Relaxed structures: La6N4SeS

In La6N4SeS, every Se atom was replaced by O or Te. Each began in the structure of La6N4SeS, and the atoms and the lattice relaxed within its symmetry.

La6N4SeS (C2/m), relaxed in HISS (our DFT code):
{"group": "C2/m", "cell": {"a": 20.817, "b": 3.826, "c": 6.637, "beta": 108.55}, "sites": [["La", "4i", 0.1027, 0.5, 0.9394], ["La", "4i", 0.1045, 0, 0.4343], ["La", "4i", 0.2497, 0.5, 0.7524], ["N", "4i", 0.1692, 0, 0.8365], ["N", "4i", 0.1692, 0.5, 0.335], ["S", "2a", 0, 0, 0], ["Se", "2d", 0, 0.5, 0.5]]}

La6N4SO (C2/m), relaxed in PBEsol (our DFT code):
{"group": "C2/m", "cell": {"a": 19.725, "b": 3.736, "c": 6.494, "beta": 108.82}, "sites": [["La", "4i", 0.0896, 0.5, 0.9399], ["La", "4i", 0.0977, 0, 0.4235], ["La", "4i", 0.2489, 0.5, 0.7556], ["N", "4i", 0.1632, 0, 0.8361], ["N", "4i", 0.1679, 0.5, 0.3315], ["O", "2a", 0, 0, 0], ["S", "2d", 0, 0.5, 0.5]]}

La6N4SO (C2/m), relaxed in HSE06 (our DFT code):
{"group": "C2/m", "cell": {"a": 19.877, "b": 3.759, "c": 6.542, "beta": 108.74}, "sites": [["La", "4i", 0.0904, 0.5, 0.9401], ["La", "4i", 0.0985, 0, 0.4253], ["La", "4i", 0.2492, 0.5, 0.7564], ["N", "4i", 0.1635, 0, 0.8362], ["N", "4i", 0.1667, 0.5, 0.3307], ["O", "2a", 0, 0, 0], ["S", "2d", 0, 0.5, 0.5]]}

La6N4TeS (C2/m), relaxed in PBEsol (our DFT code):
{"group": "C2/m", "cell": {"a": 21.045, "b": 3.822, "c": 6.619, "beta": 107.98}, "sites": [["La", "4i", 0.1043, 0, 0.4503], ["La", "4i", 0.1099, 0.5, 0.9371], ["La", "4i", 0.2493, 0, 0.2559], ["N", "4i", 0.171, 0.5, 0.3414], ["N", "4i", 0.1723, 0, 0.8371], ["S", "2d", 0, 0.5, 0.5], ["Te", "2a", 0, 0, 0]]}

La6N4TeS (C2/m), relaxed in HSE06 (our DFT code):
{"group": "C2/m", "cell": {"a": 21.193, "b": 3.854, "c": 6.681, "beta": 108.02}, "sites": [["La", "4i", 0.1045, 0, 0.4499], ["La", "4i", 0.11, 0.5, 0.9375], ["La", "4i", 0.2495, 0, 0.2573], ["N", "4i", 0.1711, 0.5, 0.3413], ["N", "4i", 0.1712, 0, 0.836], ["S", "2d", 0, 0.5, 0.5], ["Te", "2a", 0, 0, 0]]}

La6N4TeS (C2/m), relaxed in HISS (our DFT code):
{"group": "C2/m", "cell": {"a": 21.177, "b": 3.855, "c": 6.682, "beta": 108.05}, "sites": [["La", "4i", 0.1046, 0, 0.4498], ["La", "4i", 0.1101, 0.5, 0.9376], ["La", "4i", 0.2495, 0, 0.2572], ["N", "4i", 0.1711, 0.5, 0.3412], ["N", "4i", 0.1712, 0, 0.836], ["S", "2d", 0, 0.5, 0.5], ["Te", "2a", 0, 0, 0]]}

La6N4TeS (C2/m), relaxed in LDA (CP2K):
{"group": "C2/m", "cell": {"a": 20.994, "b": 3.82, "c": 6.612, "beta": 108.03}, "sites": [["La", "4i", 0.1041, 0.5, 0.9496], ["La", "4i", 0.1095, 0, 0.4369], ["La", "4i", 0.2493, 0.5, 0.755], ["N", "4i", 0.1706, 0, 0.8406], ["N", "4i", 0.1726, 0.5, 0.3379], ["S", "2a", 0, 0, 0], ["Te", "2d", 0, 0.5, 0.5]]}
